Orthorhombic LiPt4Au2Cd from first principles

The starting structure is that of Pt2CdZn (P4/mmm), with Zn replaced by Au and half of the Cd replaced by Li in one ordered arrangement.

VASP relaxed the cell in LDA, with PBE PAW potentials (Li_sv, Cd, Pt, Au), a 520 eV cutoff, Gaussian smearing of 0.1 eV. That geometry also served for r2SCAN (VASP). A copy was also relaxed with the machine-learned potential PET-MAD-S 1.6.

Computing times, on virtual CPUs of a shared server
Method | k-points | One run
LDA (VASP) | 14×7×5 | 5 min on 1 CPU
r2SCAN (VASP) | 14×7×5 | 2.9 min on 6 CPUs
PET-MAD-S 1.6 | n/a | under 1 s on 1 CPU
One run is the wall time to compute the 8-atom cell from scratch, at fixed geometry with those k-points, plus any analysis of its bands, orbitals and charges, which differs between methods.

The density of states is a broadened average over interpolated bands, and can be 20% or more from the value at the Fermi level itself. The k-mesh alone can make changes of about 3% in the density of states, so its trend here is hardly resolved.

The crystal is orthorhombic (Pmmm). Its primitive cell in extended XYZ format, in Å:
8
Lattice="-2.7738 0 0 0 -5.5099 0 0 0 8.0272" pbc="T T T"
Li 0 -2.755 4.014
Cd 0 0 4.014
Pt -1.387 -1.409 2.058
Pt -1.387 -1.409 5.969
Pt -1.387 -4.101 2.058
Pt -1.387 -4.101 5.969
Au 0 0 0
Au 0 -2.755 0

Formation energy (eV/atom): LDA gives −0.165, PET-MAD-S 1.6 gives −0.194
Volume per atom (Å³): LDA gives 15.34, PET-MAD-S 1.6 gives 16.02
Bulk modulus (GPa): PET-MAD-S 1.6 gives 150
Density of states at E_F (states/eV per atom): LDA gives 0.50, r2SCAN gives 0.41
Shear modulus (GPa): PET-MAD-S 1.6 gives 43
Highest phonon at Γ (cm⁻¹): PET-MAD-S 1.6 gives 395

It has no band gap in LDA, and the states at the Fermi level are mainly Pt d.

At 0 K, local-orbital PBE in the program CP2K finds no imaginary vibration at the zone centre.